Relaxed structures: CrIr2Zn

One point defect at a time was put into CrIr2Zn: Cr vacancy; Ir vacancy. The perfect cell has 32 atoms. Its lattice was held, and the atoms relaxed.

CrIr2Zn (P4/mmm), relaxed in r2SCAN:
{"group": "P4/mmm", "cell": {"a": 2.738, "c": 7.088}, "sites": [["Cr", "1a", 0, 0, 0], ["Ir", "2h", 0.5, 0.5, 0.2371], ["Zn", "1b", 0, 0, 0.5]]}

A neutral Cr vacancy in CrIr2Zn (P4/mmm), 32-atom cell, relaxed in r2SCAN:
{"group": "I4/mmm", "cell": {"a": 7.744, "c": 14.176}, "sites": [["Cr", "2b", 0, 0, 0.5], ["Cr", "4c", 0, 0.5, 0], ["Cr", "8h", 0.2461, 0.2461, 0.5], ["Ir", "16n", 0, 0.2454, 0.1139], ["Ir", "16n", 0, 0.2494, 0.3812], ["Zn", "4d", 0, 0.5, 0.25], ["Zn", "4e", 0, 0, 0.2476], ["Zn", "8f", 0.25, 0.25, 0.25]]}

A neutral Cr vacancy in CrIr2Zn (P4/mmm), 32-atom cell, relaxed in PBEsol:
{"group": "I4/mmm", "cell": {"a": 7.697, "c": 14.189}, "sites": [["Cr", "2b", 0, 0, 0.5], ["Cr", "4c", 0, 0.5, 0], ["Cr", "8h", 0.2461, 0.2461, 0.5], ["Ir", "16n", 0, 0.2453, 0.114], ["Ir", "16n", 0, 0.2495, 0.3813], ["Zn", "4d", 0, 0.5, 0.25], ["Zn", "4e", 0, 0, 0.2478], ["Zn", "8f", 0.25, 0.25, 0.25]]}

A neutral Ir vacancy in CrIr2Zn (P4/mmm), 32-atom cell, relaxed in r2SCAN:
{"group": "I4mm", "cell": {"a": 7.744, "c": 14.176}, "sites": [["Cr", "8d", 0, 0.247, 0.4997], ["Cr", "8d", 0, 0.2562, 0.9997], ["Ir", "2a", 0, 0, 0.38], ["Ir", "2a", 0, 0, 0.6195], ["Ir", "2a", 0, 0, 0.889], ["Ir", "4b", 0, 0.5, 0.1196], ["Ir", "4b", 0, 0.5, 0.3827], ["Ir", "8c", 0.2474, 0.2474, 0.1184], ["Ir", "8c", 0.2495, 0.2495, 0.3812], ["Zn", "8d", 0, 0.2446, 0.2474], ["Zn", "8d", 0, 0.25, 0.7508]]}

A neutral Ir vacancy in CrIr2Zn (P4/mmm), 32-atom cell, relaxed in PBEsol:
{"group": "I4mm", "cell": {"a": 7.697, "c": 14.189}, "sites": [["Cr", "8d", 0, 0.2494, 0.4999], ["Cr", "8d", 0, 0.2562, 0.9995], ["Ir", "2a", 0, 0, 0.3808], ["Ir", "2a", 0, 0, 0.6186], ["Ir", "2a", 0, 0, 0.8882], ["Ir", "4b", 0, 0.5, 0.1196], ["Ir", "4b", 0, 0.5, 0.3825], ["Ir", "8c", 0.2473, 0.2473, 0.1185], ["Ir", "8c", 0.2495, 0.2495, 0.3814], ["Zn", "8d", 0, 0.2442, 0.2475], ["Zn", "8d", 0, 0.2497, 0.7507]]}
